Magnetic moments of Gd2SnS5 (Pbam)

The starting structure is Materials Project mp-561122.

Method
VASP relaxed the atoms and the lattice in PBE+U, with PBE PAW potentials (S, Sn_d, Gd), a 520 eV cutoff, Gaussian smearing of 0.05 eV, U = 6 eV on Gd f and 3×2×6 k-points along the computed cell's own vectors. The spins are collinear and spin–orbit coupling is left out, so no moment has an orbital part. An atom's moment is the part within a sphere round it, so the atoms' moments needn't add up to the cell's. In a test, a search of spin orders like the one below ended with antiparallel spins for three in four known antiferromagnets, and with parallel ones for seven in eight ferromagnets.

Computing times, on virtual CPUs of a shared Intel Xeon server
Method | k-points | Work | Runs | Total CPU time
PBE+U (VASP) | 3×2×6 | 1 cell of 16 atoms, relaxed | 6 | 5.5 h
A total includes any relaxation, mostly from another method's geometry, and further runs for band edges, spin states, other properties or references, whose cells and meshes can differ.

The PBE+U formation energy is against the pure elements, each relaxed by the same method. It includes the fitted corrections of Wang et al. (2021) that the Materials Project uses: −0.503 eV for each S. In a test on known compounds, such values lay typically 0.05 eV per atom from measured enthalpies, and over 0.18 in one case of ten. It doesn't show whether the crystal is stable against other compounds.

Structure
The crystal is orthorhombic (Pbam). Its 16-atom cell in POSCAR format:
Gd2SnS5
1.0
7.8163 0 0
0 11.443 0
0 0 3.8549
S Sn Gd
10 2 4
Direct
0.8242 0.8051 0
0 0.5 0
0.1758 0.1949 0
0.3242 0.6949 0
0.8304 0.096 0.5
0.3304 0.404 0.5
0.6758 0.3051 0
0.1696 0.904 0.5
0.5 0 0
0.6696 0.596 0.5
0 0 0
0.5 0.5 0
0.5295 0.827 0.5
0.9705 0.327 0.5
0.4705 0.173 0.5
0.0295 0.673 0.5

Spin moments in μB, in the same order of atoms:
PBE+U: 0.00 0.00 0.00 0.00 0.00 0.00 0.00 0.00 0.00 0.00 0.00 0.00 6.87 6.87 −6.87 −6.87

Results
Net spin moment of the 16-atom cell: PBE+U gives 0.00 μB
Formation energy: PBE+U gives −1.718 eV/atom
Volume: PBE+U gives 21.55 Å³ per atom

In PBE+U the state given has antiparallel spins that cancel, and a gap at the computed k-points. Its spins started with sizes of 7 μB on Gd. The crystal was first relaxed from a start with parallel spins, and two other patterns of signs were then tried at that geometry. The lower lay 3 meV per atom of Gd below the first state, so it was relaxed in its turn and is the one given. The first had parallel spins, with a net moment of 28.01 μB for this cell. So small a difference leaves the true order open. The relaxation kept the symmetry of the atoms and their starting spins. Any distortions of under 0.02 Å were then averaged out.

Experiment
The measured lattice constant c is 3.8217 Å at 293 K (Daszkiewicz et al., 2008; one of 2 reports), while PBE+U gives 3.855 Å. The measured lattice constant a is 7.733 Å at 293 K (Daszkiewicz et al., 2008; one of 2 reports), while PBE+U gives 7.816 Å. The measured lattice constant b is 11.29 Å at 293 K (Daszkiewicz et al., 2008; one of 2 reports), while PBE+U gives 11.443 Å.